Crystal record: In8N7As (R3)

This crystal was derived from Ga8P7As (R3; itself made from GaP by substitution) by replacing Ga by In, then replacing P by N.

VASP relaxed the cell in PBEsol, with PBE PAW potentials (N, As, In_d), a 520 eV cutoff, Gaussian smearing of 0.1 eV. That geometry also served for the hybrid HSE06@PBE (GPAW). A copy was also relaxed with the machine-learned potential PET-OMat-S.

Computing times, on virtual CPUs of a shared server
Method | k-points | One run
PBEsol (VASP) | 4×4×4 | not given
rSCAN (VASP) | 4×4×4 | not given
HSE06@PBE (GPAW) | 2×2×2 | 3 min on 4 CPUs
PET-OMat-S | n/a | under 1 s on 1 CPU
One run is the wall time to compute the 16-atom cell from scratch, at fixed geometry with those k-points, plus any analysis of its bands, orbitals and charges, which differs between methods.

The HSE06@PBE k-mesh misses a band edge, which was reached by a step of 0.35 eV along the PBEsol bands.

The crystal is trigonal (R3). Its primitive cell in extended XYZ format, in Å:
16
Lattice="3.6185 -5.1343 0 3.6185 2.5672 -4.4464 3.6185 2.5672 4.4464" pbc="T T T"
N 4.19 1.675 -1.351
N 4.19 0.332 2.126
N 4.19 -2.007 -0.775
N 6.615 -1.779 1.27
N 6.615 -0.21 -2.176
N 6.615 1.99 0.906
N 1.627 0 0
In 4.783 0.688 -3.171
In 4.783 2.403 2.181
In 4.783 -3.09 0.99
In 7.023 0 0
In 6.043 -0.463 2.901
In 6.043 -2.281 -1.852
In 6.043 2.744 -1.049
In 3.763 0 0
As 9.541 0 0

Method | Band gap (eV) | Formation energy (eV/atom) | Volume per atom (Å³) | Bulk modulus (GPa)
PBEsol | 0.04 | 0.201 | 15.49 | n/a
HSE06@PBE | 0.24 | n/a | n/a | n/a
PET-OMat-S | n/a | 0.270 | 16.19 | 98

The PBEsol gap is so narrow that the bands may be crossed or inverted. The tight-binding model GFN1-xTB disagrees on the bulk modulus, giving 72 GPa.

At 0 K, PET-OMat-S finds no imaginary vibration at the zone centre. In PBEsol it is unstable against its elements.